Crystal record: YPbS2 (P4/mmm)

This crystal was modelled from BiSe (Fm-3m) by replacing 50% of the Bi by Y in an ordered pattern, then replacing Bi by Pb, then replacing Se by S.

Structure relaxed by PBEsol in the program VASP. Relaxed separately: the machine-learned potential MACE-MPA-0 and PBE (GPAW).

Computing times, on virtual CPUs of a shared server
Method | k-points | One run
PBEsol (VASP) | 10×10×7 | not given
PBE (GPAW) | 10×10×7 | 1.7 min on 2 CPUs
r2SCAN (GPAW) | 10×10×7 | 3.8 min on 2 CPUs
MACE-MPA-0 | n/a | under 1 s on 1 CPU
One run is the wall time to compute the 4-atom cell from scratch, at fixed geometry with those k-points, plus any analysis of its bands, orbitals and charges, which differs between methods.

The density of states is a broadened average over interpolated bands, and can be 20% or more from the value at the Fermi level itself. PBEsol: This metal's shear constants change too much with the k-mesh or smearing to give. The formation energy's elemental references include the S8 molecule. The Fermi velocity is from interpolated bands, which at times puts it 10 to 20% too low.

The crystal is tetragonal (P4/mmm). Its primitive cell in POSCAR format:
YPbS2
1.0
2.845 2.845 0
-2.845 2.845 0
0 0 5.7069
S Y Pb
2 1 1
Direct
0 0 0.5
0.5 0.5 0
0 0 0
0.5 0.5 0.5

Property | PBEsol | MACE-MPA-0 | PBE
Formation energy (eV/atom) | −1.204 | −1.159 | −1.153
Volume per atom (Å³) | 23.10 | 24.37 | 24.13
Bulk modulus (GPa) | 75 | 67 | n/a
Density of states at E_F (states/eV per atom) | 0.43 | n/a | 0.47
Highest phonon at Γ (cm⁻¹) | 210 | 189 | n/a
Mean Fermi velocity (10⁵ m/s) | 6.7 | n/a | 6.3

It has no band gap in PBEsol, and the states at the Fermi level are mainly Y d and Pb p.

At 0 K, PBEsol finds no imaginary vibration at the zone centre.